Orthorhombic Mo2RuCu from first principles

Mo2RuCu was modelled from Ta2RuCu (Cmmm; itself made from TaRu by substitution) by replacing Ta by Mo.

How was it computed?
Structure relaxed by r2SCAN in our DFT code. Relaxed separately: the hybrid HSE06 (our DFT code).

Computing times, on virtual CPUs of a shared AMD EPYC server
Method | k-points | One run
r2SCAN (our DFT code) | 8×8×12 | 30 s on 1 CPU
r2SCAN (VASP) | 8×8×12 | not given
r2SCAN+D3(BJ) (our DFT code) | 8×8×12 | 19 s on 1 CPU
HSE06 (our DFT code) | 7×7×10 | 55 s on 2 CPUs
One run is the wall time to compute the 4-atom cell from scratch, at fixed geometry with those k-points, plus any analysis of its bands, orbitals and charges, which differs between methods.

The plasma energy is the unscreened one, from the bands' slopes on the Fermi surface, which was sampled on a fine grid of its own, and not on the k-mesh. It is not the plasmon's energy, which is shifted by transitions between bands. Among metals that have been measured, Drude fits to optical data mostly come within 10% of such values for simple and noble metals. They are up to about 40% lower for transition metals and their compounds, and lower still for strongly correlated ones. The mean over directions is a root mean square. The product ρλ of resistivity and mean free path follows from the Fermi surface alone, which was sampled on a fine grid of its own, and not on the k-mesh. It assumes one mean free path λ for all electrons, and gives neither ρ nor λ by itself. The smaller it is, the less resistivity a thin film's or wire's surfaces add. As a guide to real films it is rough: among metals that have been measured, fits to resistivity against thickness match it for some, and are larger for most, at times tenfold. The mean over directions is a harmonic one. HSE06 tends to make a metal's bands too wide and its moments too large, so a GGA is often nearer to measurement.

Where are the atoms?
data_Mo2RuCu
_symmetry_space_group_name_H-M 'Cmmm'
_symmetry_Int_Tables_number 65
_cell_length_a 5.342
_cell_length_b 7.747
_cell_length_c 2.722
_cell_angle_alpha 90
_cell_angle_beta 90
_cell_angle_gamma 90
loop_
_atom_site_label
_atom_site_fract_x
_atom_site_fract_y
_atom_site_fract_z
Cu1 0 0.5 0
Ru1 0 0 0
Mo1 0.25 0.25 0.5

What is known of its stability?
At 0 K, PBEsol in our DFT code finds no imaginary vibration in a supercell of 144 atoms. In r2SCAN it is unstable against its elements.

What does the calculation predict?
Formation energy (eV/atom): r2SCAN gives 0.161, HSE06 gives 0.213
Volume per atom (Å³): r2SCAN gives 14.08, HSE06 gives 13.92
Drude plasma energy (mean over directions), in eV: r2SCAN gives 6.12
Resistivity times mean free path, ρλ (mean over directions), in 10⁻¹⁶ Ω m²: r2SCAN gives 8.12

It has no band gap in r2SCAN, and the states at the Fermi level are mainly Mo d and Ru d. It has none in HSE06 either. The machine-learned potential SevenNet-0 has no result, as it relaxes the crystal to another structure.